Relaxed structures: PdNiGe2

Films of PdNiGe2 with (100) faces were cut to different thicknesses. Each has the bulk's composition, and bare surfaces. Indices refer to the conventional cell of the ordered crystal (Pmn21). The in-plane lattice was held at the bulk's, and all atoms relaxed.

PdNiGe2 (Pmn21), relaxed in PBEsol (GPAW):
{"group": "Pmn2_1", "cell": {"a": 3.519, "b": 5.537, "c": 5.978}, "sites": [["Ge", "2a", 0, 0.4261, 0.0882], ["Ge", "2a", 0, 0.9431, 0.415], ["Ni", "2a", 0, 0.7531, 0.8095], ["Pd", "2a", 0, 0.2607, 0.6873]]}

The (100) surface of PdNiGe2 (Pmn21), 3.5 Å film, relaxed in PBEsol (GPAW):
8
Lattice="5.5366 0 0 0 5.9782 0 0 0 14.7592" pbc="T T F"
Ge 0 0.003 6.034
Ge 2.768 2.986 6.034
Ni 1.384 1.495 7.383
Pd 4.152 1.495 7.382
Pd 1.384 4.484 7.377
Ni 4.153 4.484 7.377
Ge 0 2.992 8.726
Ge 2.769 5.975 8.725

The (100) surface of PdNiGe2 (Pmn21), 5.3 Å film, relaxed in PBEsol (GPAW):
12
Lattice="5.5366 0 0 0 5.9782 0 0 0 16.5185" pbc="T T F"
Pd 1.498 4.844 6.482
Ge 5.118 0.302 6.599
Ge 2.428 2.555 6.594
Ni 4.177 4.158 6.907
Ni 1.307 1.201 8.259
Pd 4.161 1.867 8.259
Ge 0.438 3.496 8.259
Ge 2.989 5.587 8.259
Ni 4.177 4.158 9.612
Ge 5.118 0.302 9.919
Ge 2.428 2.555 9.925
Pd 1.498 4.844 10.037

The (100) surface of PdNiGe2 (Pmn21), 7.0 Å film, relaxed in PBEsol (GPAW):
16
Lattice="5.5366 0 0 0 5.9782 0 0 0 18.2777" pbc="T T F"
Ge 5.079 0.333 6.513
Ge 2.33 2.528 6.535
Pd 1.477 4.871 6.572
Ni 4.142 4.149 6.811
Ni 1.333 1.173 8.25
Pd 4.113 1.854 8.202
Ge 0.34 3.496 8.251
Ge 3.087 5.508 8.323
Ge 5.197 0.507 10.027
Ge 2.45 2.519 9.955
Ni 4.204 4.162 10.028
Pd 1.423 4.843 10.076
Ni 1.395 1.16 11.467
Pd 4.06 1.881 11.705
Ge 3.206 5.518 11.742
Ge 0.458 3.322 11.765
